Relaxed structures: Al4Hf2NbC6

In Al4Hf2NbC6, one Al atom in 16 (4-fold site) was replaced by In, Hg or Pb. All runs used one cell of 52 atoms, in which the atoms and the lattice relaxed.

In substituting for Al (4-fold site) in Al4Hf2NbC6 (R-3m), 1 in 16, relaxed in r2SCAN:
{"group": "R3m", "cell": {"a": 6.593, "c": 48.948}, "sites": [["Al", "3a", 0, 0, 0.2672], ["Al", "3a", 0, 0, 0.3524], ["Al", "3a", 0, 0, 0.6465], ["Al", "9b", 0.0039, 0.502, 0.7329], ["Al", "9b", 0.1671, 0.3341, 0.6005], ["Al", "9b", 0.1673, 0.3347, 0.98], ["Al", "9b", 0.1685, 0.337, 0.6841], ["C", "3a", 0, 0, 0.1934], ["C", "3a", 0, 0, 0.3069], ["C", "3a", 0, 0, 0.4185], ["C", "3a", 0, 0, 0.582], ["C", "3a", 0, 0, 0.6887], ["C", "3a", 0, 0, 0.8073], ["C", "9b", 0.0006, 0.5003, 0.6929], ["C", "9b", 0.1667, 0.3334, 0.9152], ["C", "9b", 0.1667, 0.3334, 0.5267], ["C", "9b", 0.1675, 0.3351, 0.64], ["C", "9b", 0.1676, 0.3351, 0.1411], ["C", "9b", 0.1739, 0.3477, 0.7532], ["Hf", "3a", 0, 0, 0.1144], ["Hf", "3a", 0, 0, 0.8868], ["Hf", "9b", 0.0002, 0.5001, 0.8867], ["Hf", "9b", 0.0008, 0.5004, 0.1141], ["In", "3a", 0, 0, 0.7314], ["Nb", "3a", 0, 0, 0.5005], ["Nb", "9b", 0.0004, 0.5002, 0.5006]]}

In substituting for Al (4-fold site) in Al4Hf2NbC6 (R-3m), 1 in 16, relaxed in PBEsol:
{"group": "R3m", "cell": {"a": 6.572, "c": 48.711}, "sites": [["Al", "3a", 0, 0, 0.2667], ["Al", "3a", 0, 0, 0.3526], ["Al", "3a", 0, 0, 0.6462], ["Al", "9b", 0.0036, 0.5018, 0.7334], ["Al", "9b", 0.1671, 0.3342, 0.6], ["Al", "9b", 0.1673, 0.3347, 0.9797], ["Al", "9b", 0.1686, 0.3372, 0.6843], ["C", "3a", 0, 0, 0.1931], ["C", "3a", 0, 0, 0.3068], ["C", "3a", 0, 0, 0.4189], ["C", "3a", 0, 0, 0.5816], ["C", "3a", 0, 0, 0.6889], ["C", "3a", 0, 0, 0.8076], ["C", "9b", 0.0005, 0.5003, 0.6931], ["C", "9b", 0.1667, 0.3335, 0.5265], ["C", "9b", 0.1668, 0.3335, 0.9148], ["C", "9b", 0.1675, 0.3349, 0.1413], ["C", "9b", 0.1675, 0.335, 0.6398], ["C", "9b", 0.1736, 0.3472, 0.7536], ["Hf", "3a", 0, 0, 0.1149], ["Hf", "3a", 0, 0, 0.8863], ["Hf", "9b", 0.0001, 0.5001, 0.8863], ["Hf", "9b", 0.0008, 0.5004, 0.1145], ["In", "3a", 0, 0, 0.7318], ["Nb", "3a", 0, 0, 0.5005], ["Nb", "9b", 0.0005, 0.5002, 0.5006]]}

In substituting for Al (4-fold site) in Al4Hf2NbC6 (R-3m), 1 in 16, relaxed in HSE06:
{"group": "R3m", "cell": {"a": 6.577, "c": 48.908}, "sites": [["Al", "3a", 0, 0, 0.2673], ["Al", "3a", 0, 0, 0.3525], ["Al", "3a", 0, 0, 0.6466], ["Al", "9b", 0.004, 0.502, 0.7328], ["Al", "9b", 0.167, 0.334, 0.6006], ["Al", "9b", 0.1673, 0.3346, 0.98], ["Al", "9b", 0.1684, 0.3368, 0.6842], ["C", "3a", 0, 0, 0.1931], ["C", "3a", 0, 0, 0.3069], ["C", "3a", 0, 0, 0.4187], ["C", "3a", 0, 0, 0.5818], ["C", "3a", 0, 0, 0.6888], ["C", "3a", 0, 0, 0.8076], ["C", "9b", 0.0006, 0.5003, 0.693], ["C", "9b", 0.1667, 0.3333, 0.915], ["C", "9b", 0.1667, 0.3334, 0.5264], ["C", "9b", 0.1675, 0.335, 0.64], ["C", "9b", 0.1676, 0.3352, 0.1414], ["C", "9b", 0.1734, 0.3469, 0.7533], ["Hf", "3a", 0, 0, 0.1142], ["Hf", "3a", 0, 0, 0.8869], ["Hf", "9b", 0.0004, 0.5002, 0.8868], ["Hf", "9b", 0.0006, 0.5003, 0.114], ["In", "3a", 0, 0, 0.7312], ["Nb", "3a", 0, 0, 0.5005], ["Nb", "9b", 0.0006, 0.5003, 0.5005]]}

Hg substituting for Al (4-fold site) in Al4Hf2NbC6 (R-3m), 1 in 16, relaxed in r2SCAN:
{"group": "R3m", "cell": {"a": 6.595, "c": 49.011}, "sites": [["Al", "3a", 0, 0, 0.1473], ["Al", "3a", 0, 0, 0.2328], ["Al", "3a", 0, 0, 0.8536], ["Al", "9b", 0.0008, 0.5004, 0.233], ["Al", "9b", 0.0011, 0.5005, 0.8532], ["Al", "9b", 0.0026, 0.5013, 0.149], ["Al", "9b", 0.1691, 0.3382, 0.1002], ["C", "3a", 0, 0, 0.0816], ["C", "3a", 0, 0, 0.193], ["C", "3a", 0, 0, 0.3067], ["C", "3a", 0, 0, 0.6928], ["C", "3a", 0, 0, 0.8123], ["C", "3a", 0, 0, 0.9181], ["C", "9b", 0.0002, 0.5001, 0.9183], ["C", "9b", 0.0006, 0.5003, 0.3067], ["C", "9b", 0.0025, 0.5012, 0.1936], ["C", "9b", 0.0033, 0.5017, 0.692], ["C", "9b", 0.0195, 0.5098, 0.0793], ["C", "9b", 0.1673, 0.3345, 0.1404], ["Hf", "3a", 0, 0, 0.3856], ["Hf", "3a", 0, 0, 0.6131], ["Hf", "9b", 0.0024, 0.5012, 0.3865], ["Hf", "9b", 0.1668, 0.3337, 0.9467], ["Hg", "3a", 0, 0, 0.769], ["Nb", "3a", 0, 0, 0.9999], ["Nb", "9b", 0.1672, 0.3343, 0.3326]]}

Hg substituting for Al (4-fold site) in Al4Hf2NbC6 (R-3m), 1 in 16, relaxed in PBEsol:
{"group": "R3m", "cell": {"a": 6.573, "c": 48.756}, "sites": [["Al", "3a", 0, 0, 0.2668], ["Al", "3a", 0, 0, 0.3529], ["Al", "3a", 0, 0, 0.6462], ["Al", "9b", 0.0041, 0.5021, 0.7335], ["Al", "9b", 0.1671, 0.3341, 0.5999], ["Al", "9b", 0.1672, 0.3345, 0.9799], ["Al", "9b", 0.1681, 0.3362, 0.6846], ["C", "3a", 0, 0, 0.193], ["C", "3a", 0, 0, 0.3068], ["C", "3a", 0, 0, 0.4188], ["C", "3a", 0, 0, 0.5815], ["C", "3a", 0, 0, 0.6881], ["C", "3a", 0, 0, 0.8074], ["C", "9b", 0.001, 0.5005, 0.6931], ["C", "9b", 0.1668, 0.3336, 0.9147], ["C", "9b", 0.1668, 0.3337, 0.5264], ["C", "9b", 0.1678, 0.3357, 0.6397], ["C", "9b", 0.168, 0.3361, 0.1415], ["C", "9b", 0.1758, 0.3517, 0.7543], ["Hf", "3a", 0, 0, 0.1148], ["Hf", "3a", 0, 0, 0.8864], ["Hf", "9b", 0.0003, 0.5002, 0.8863], ["Hf", "9b", 0.1677, 0.3355, 0.4473], ["Hg", "3a", 0, 0, 0.7315], ["Nb", "3a", 0, 0, 0.5002], ["Nb", "9b", 0.0009, 0.5005, 0.5007]]}

Hg substituting for Al (4-fold site) in Al4Hf2NbC6 (R-3m), 1 in 16, relaxed in HSE06:
{"group": "R3m", "cell": {"a": 6.58, "c": 48.971}, "sites": [["Al", "3a", 0, 0, 0.1472], ["Al", "3a", 0, 0, 0.2326], ["Al", "3a", 0, 0, 0.8534], ["Al", "9b", 0.0007, 0.5003, 0.2328], ["Al", "9b", 0.0007, 0.5004, 0.8532], ["Al", "9b", 0.002, 0.501, 0.1489], ["Al", "9b", 0.1692, 0.3385, 0.1004], ["C", "3a", 0, 0, 0.0814], ["C", "3a", 0, 0, 0.193], ["C", "3a", 0, 0, 0.307], ["C", "3a", 0, 0, 0.6925], ["C", "3a", 0, 0, 0.8121], ["C", "3a", 0, 0, 0.9184], ["C", "9b", 0.0002, 0.5001, 0.9185], ["C", "9b", 0.0008, 0.5004, 0.307], ["C", "9b", 0.0022, 0.5011, 0.1936], ["C", "9b", 0.0034, 0.5017, 0.6917], ["C", "9b", 0.0184, 0.5092, 0.0791], ["C", "9b", 0.1673, 0.3347, 0.1403], ["Hf", "3a", 0, 0, 0.3858], ["Hf", "3a", 0, 0, 0.613], ["Hf", "9b", 0.0024, 0.5012, 0.3867], ["Hf", "9b", 0.1669, 0.3337, 0.9466], ["Hg", "3a", 0, 0, 0.769], ["Nb", "3a", 0, 0, 0], ["Nb", "9b", 0.1672, 0.3344, 0.3327]]}

Pb substituting for Al (4-fold site) in Al4Hf2NbC6 (R-3m), 1 in 16, relaxed in r2SCAN:
{"group": "R3m", "cell": {"a": 6.603, "c": 49.011}, "sites": [["Al", "3a", 0, 0, 0.1477], ["Al", "3a", 0, 0, 0.233], ["Al", "3a", 0, 0, 0.8551], ["Al", "9b", 0.002, 0.501, 0.233], ["Al", "9b", 0.0027, 0.5013, 0.8539], ["Al", "9b", 0.0075, 0.5037, 0.15], ["Al", "9b", 0.1681, 0.3363, 0.1004], ["C", "3a", 0, 0, 0.0813], ["C", "3a", 0, 0, 0.1933], ["C", "3a", 0, 0, 0.3064], ["C", "3a", 0, 0, 0.6924], ["C", "3a", 0, 0, 0.8119], ["C", "3a", 0, 0, 0.9177], ["C", "9b", 0, 0.5, 0.918], ["C", "9b", 0.0001, 0.5, 0.3064], ["C", "9b", 0.0011, 0.5006, 0.692], ["C", "9b", 0.002, 0.501, 0.1934], ["C", "9b", 0.0169, 0.5084, 0.0801], ["C", "9b", 0.1668, 0.3336, 0.1404], ["Hf", "3a", 0, 0, 0.3847], ["Hf", "3a", 0, 0, 0.6134], ["Hf", "9b", 0.1667, 0.3334, 0.9466], ["Hf", "9b", 0.1683, 0.3365, 0.7183], ["Nb", "3a", 0, 0, 0.9991], ["Nb", "9b", 0.1669, 0.3337, 0.3325], ["Pb", "3a", 0, 0, 0.7689]]}

Pb substituting for Al (4-fold site) in Al4Hf2NbC6 (R-3m), 1 in 16, relaxed in PBEsol:
{"group": "R3m", "cell": {"a": 6.581, "c": 48.794}, "sites": [["Al", "3a", 0, 0, 0.3554], ["Al", "3a", 0, 0, 0.6476], ["Al", "3a", 0, 0, 0.7335], ["Al", "9b", 0.002, 0.501, 0.7335], ["Al", "9b", 0.0026, 0.5013, 0.3542], ["Al", "9b", 0.0075, 0.5038, 0.6499], ["Al", "9b", 0.1679, 0.3359, 0.5999], ["C", "3a", 0, 0, 0.1922], ["C", "3a", 0, 0, 0.3119], ["C", "3a", 0, 0, 0.4181], ["C", "3a", 0, 0, 0.5808], ["C", "3a", 0, 0, 0.6935], ["C", "3a", 0, 0, 0.8066], ["C", "9b", 0.0001, 0.5, 0.8066], ["C", "9b", 0.0001, 0.5, 0.4184], ["C", "9b", 0.001, 0.5005, 0.1917], ["C", "9b", 0.0021, 0.501, 0.6936], ["C", "9b", 0.0163, 0.5081, 0.5796], ["C", "9b", 0.1668, 0.3335, 0.6402], ["Hf", "3a", 0, 0, 0.1137], ["Hf", "3a", 0, 0, 0.8843], ["Hf", "9b", 0.1667, 0.3334, 0.447], ["Hf", "9b", 0.1681, 0.3362, 0.2179], ["Nb", "3a", 0, 0, 0.4991], ["Nb", "9b", 0.1669, 0.3338, 0.8325], ["Pb", "3a", 0, 0, 0.2685]]}

Pb substituting for Al (4-fold site) in Al4Hf2NbC6 (R-3m), 1 in 16, relaxed in HSE06:
{"group": "R3m", "cell": {"a": 6.586, "c": 48.942}, "sites": [["Al", "3a", 0, 0, 0.267], ["Al", "3a", 0, 0, 0.3523], ["Al", "3a", 0, 0, 0.645], ["Al", "9b", 0.0028, 0.5014, 0.733], ["Al", "9b", 0.1676, 0.3352, 0.6003], ["Al", "9b", 0.168, 0.3359, 0.9794], ["Al", "9b", 0.1704, 0.3407, 0.6834], ["C", "3a", 0, 0, 0.1933], ["C", "3a", 0, 0, 0.3067], ["C", "3a", 0, 0, 0.4189], ["C", "3a", 0, 0, 0.5821], ["C", "3a", 0, 0, 0.6883], ["C", "3a", 0, 0, 0.8078], ["C", "9b", 0.0002, 0.5001, 0.693], ["C", "9b", 0.1667, 0.3333, 0.9152], ["C", "9b", 0.1667, 0.3334, 0.5267], ["C", "9b", 0.1671, 0.3343, 0.1416], ["C", "9b", 0.1676, 0.3352, 0.6399], ["C", "9b", 0.1744, 0.3487, 0.7533], ["Hf", "3a", 0, 0, 0.1153], ["Hf", "3a", 0, 0, 0.8866], ["Hf", "9b", 0.0001, 0.5, 0.8867], ["Hf", "9b", 0.003, 0.5015, 0.1151], ["Nb", "3a", 0, 0, 0.5009], ["Nb", "9b", 0.0004, 0.5002, 0.5008], ["Pb", "3a", 0, 0, 0.7312]]}
